Computed properties of SrZrCu2Zn2 (P-3m1)

This crystal was modelled from SrZrPt2Zn2 (P-3m1) by replacing Pt by Cu.

We optimised the atoms and lattice with plane-wave r2SCAN in our DFT code, keeping the symmetry. For comparison we relaxed it with the hybrid HSE06 (our DFT code).

Computing times, on virtual CPUs of a shared AMD EPYC server
Method | k-points | One run
r2SCAN (our DFT code) | 9×9×5 | 50 s on 1 CPU
r2SCAN+SOC (our DFT code) | 9×9×5 | 93 s on 1 CPU
HSE06 (our DFT code) | 7×7×4 | 46 s on 4 CPUs
One run is the wall time to compute the 6-atom cell from scratch, at fixed geometry with those k-points, plus any analysis of its bands, orbitals and charges, which differs between methods.

The plasma energy is the unscreened one, from the bands' slopes on the Fermi surface, which was sampled on a fine grid of its own, and not on the k-mesh. It is not the plasmon's energy, which is shifted by transitions between bands. Among metals that have been measured, Drude fits to optical data mostly come within 10% of such values for simple and noble metals. They are up to about 40% lower for transition metals and their compounds, and lower still for strongly correlated ones. The mean over directions is a root mean square, and can be far from the value in any one direction: here the values in the basal plane and along c differ by a factor of up to 2.6. The resistivity is only the part that phonons cause in a perfect, ordered crystal, by the Boltzmann equation with harmonic phonons and no thermal expansion. In tests, half of 74 compounds measured 1.1 to 2 times r2SCAN's value, or 1.2 to 2.1 times PBEsol's, in part from their defects. A quarter measured more, carbides often several times as much, and a few about a third less than was computed. The mean over directions is the inverse of the mean conductivity, and is near a polycrystal's value. HSE06 tends to make a metal's bands too wide and its moments too large, so a GGA is often nearer to measurement.

Formation energy (eV/atom): r2SCAN gives −0.222, HSE06 gives −0.176
Volume per atom (Å³): r2SCAN gives 19.83, HSE06 gives 20.43
Resistivity from phonons at 300 K (mean over directions), in μΩ cm: r2SCAN gives 34.9
Drude plasma energy (mean over directions), in eV: r2SCAN gives 4.29

It has no band gap in r2SCAN. It has none in HSE06 either. GAM in the program VASP disagrees on the formation energy, giving 0.042 eV/atom.

At 0 K, r2SCAN finds no imaginary vibration in a supercell of 192 atoms.

The crystal is trigonal (P-3m1). Its primitive cell in POSCAR format:
SrZrCu2Zn2
1.0
4.3516 0 0
-2.1758 3.7686 0
0 0 7.2568
Zn Sr Zr Cu
2 1 1 2
Direct
0.3333 0.6667 0.6861
0.6667 0.3333 0.3139
0 0 0
0 0 0.5
0.3333 0.6667 0.3227
0.6667 0.3333 0.6773